Relaxed structures: CdS

The amount of As in strained CdS was varied, by putting it in place of one S atom in cells of 32, 16 and 8 atoms. In each cell the atoms and the lattice normal to the strained plane relaxed.

CdS (Imm2), under +0.75% of biaxial strain in the (110) plane, relaxed in PBEsol (Quantum ESPRESSO):
{"group": "Imm2", "cell": {"a": 4.095, "b": 4.155, "c": 5.877}, "sites": [["Cd", "2a", 0, 0, 0.0016], ["S", "2b", 0, 0.5, 0.2484]]}

As substituting for S in CdS (Imm2), under +0.75% of biaxial strain in the (110) plane, 6.25% As, relaxed in PBEsol (Quantum ESPRESSO):
{"group": "Fmm2", "cell": {"a": 16.444, "b": 16.622, "c": 11.753}, "sites": [["As", "4a", 0, 0, 0.0011], ["Cd", "8c", 0, 0.1239, 0.6257], ["Cd", "8c", 0, 0.1269, 0.126], ["Cd", "8d", 0.124, 0, 0.3731], ["Cd", "8d", 0.1265, 0, 0.8724], ["Cd", "16e", 0.1248, 0.2489, 0.8755], ["Cd", "16e", 0.2488, 0.1249, 0.1234], ["S", "4a", 0, 0, 0.5005], ["S", "8b", 0.25, 0.25, 0.0006], ["S", "8c", 0, 0.2481, 0.5012], ["S", "8d", 0.2485, 0, 0.5], ["S", "16e", 0.1256, 0.1261, 0.2523], ["S", "16e", 0.1261, 0.1256, 0.7489]]}

As substituting for S in CdS (Imm2), under +0.75% of biaxial strain in the (110) plane, 12.5% As, relaxed in PBEsol (Quantum ESPRESSO):
16
Lattice="0 0 8.2608 5.8767 4.1554 -4.1304 -5.8767 4.1554 4.1304" pbc="T T T"
S 4.403 4.153 -2.067
S 1.464 2.078 0
Cd 0.004 4.156 0
S 1.465 6.233 0
Cd -2.915 2.078 2.087
S -1.473 4.157 2.064
S 4.403 4.153 2.067
Cd -2.936 6.233 2.065
Cd -0.012 0.024 4.13
S 1.467 2.078 4.13
Cd -0.012 4.131 4.13
Cd -5.873 4.155 4.13
As 1.462 6.233 4.13
Cd -2.915 2.078 6.174
S -1.473 4.157 6.197
Cd -2.936 6.233 6.196

As substituting for S in CdS (Imm2), under +0.75% of biaxial strain in the (110) plane, 25% As, relaxed in PBEsol (Quantum ESPRESSO):
8
Lattice="0 -4.1554 -4.1631 0 4.1554 -4.1631 5.8767 0 4.1631" pbc="T T T"
S 1.47 -2.078 -4.163
As 1.471 2.078 -4.163
Cd 2.957 -2.078 -2.11
S 4.409 0 -2.082
Cd 2.957 2.078 -2.054
Cd 5.855 -4.128 0
Cd 5.855 -0.028 0
S 4.409 0 2.082
